Tetragonal Hf2Rh2In from first principles

The starting structure is a calculated one from the Open Quantum Materials Database.

Structure relaxed by r2SCAN in our DFT code. Also run on that structure: the hybrid HSE06 (our DFT code). Relaxed separately: PBEsol (our DFT code) and the machine-learned potential PET-MAD-S 1.6.

Computing times, on virtual CPUs of a shared Intel Xeon server
Method | k-points | One run
r2SCAN (our DFT code) | 4×4×10 | 2.5 min on 1 CPU
r2SCAN (VASP) | 4×4×10 | not given
PBEsol (our DFT code) | 4×4×10 | 2.5 min on 1 CPU
HSE06 (our DFT code) | 4×4×10 | 3 min on 8 CPUs
HSEsol (our DFT code) | 4×4×10 | 2.6 min on 8 CPUs
PET-MAD-S 1.6 | n/a | under 1 s on 1 CPU
One run is the wall time to compute the 10-atom cell from scratch, at fixed geometry with those k-points, plus any analysis of its bands, orbitals and charges, which differs between methods.

HSE06 tends to make a metal's bands too wide and its moments too large, so a GGA is often nearer to measurement. The density of states is a broadened average over interpolated bands, and can be 20% or more from the value at the Fermi level itself.

The crystal is tetragonal (P4/mbm). Its primitive cell in POSCAR format:
Hf2Rh2In
1.0
7.5813 0 0
0 7.5813 0
0 0 3.1932
Rh In Hf
4 2 4
Direct
0.3669 0.8669 0.5
0.6331 0.1331 0.5
0.1331 0.3669 0.5
0.8669 0.6331 0.5
0 0 0.5
0.5 0.5 0.5
0.1622 0.6622 0
0.8378 0.3378 0
0.3378 0.1622 0
0.6622 0.8378 0

Property | Method and value
Formation energy (eV/atom) | r2SCAN gives −0.780, PBEsol gives −0.711, PET-MAD-S 1.6 gives −0.777
Volume per atom (Å³) | r2SCAN gives 18.35, PBEsol gives 18.02, PET-MAD-S 1.6 gives 18.31
Bulk modulus (GPa) | PBEsol gives 162, PET-MAD-S 1.6 gives 156
Density of states at E_F (states/eV per atom) | r2SCAN gives 0.58, HSE06 gives 0.49, PBEsol gives 0.59

It has no band gap in r2SCAN, and the states at the Fermi level are mainly Hf d and Rh d. It has none in HSE06 or HSEsol either. With 6×6×13 k-points in place of 4×4×10, r2SCAN gives a density of states at E_F of 0.51 states/eV per atom.

At 0 K, PBEsol finds no imaginary vibration at the zone centre.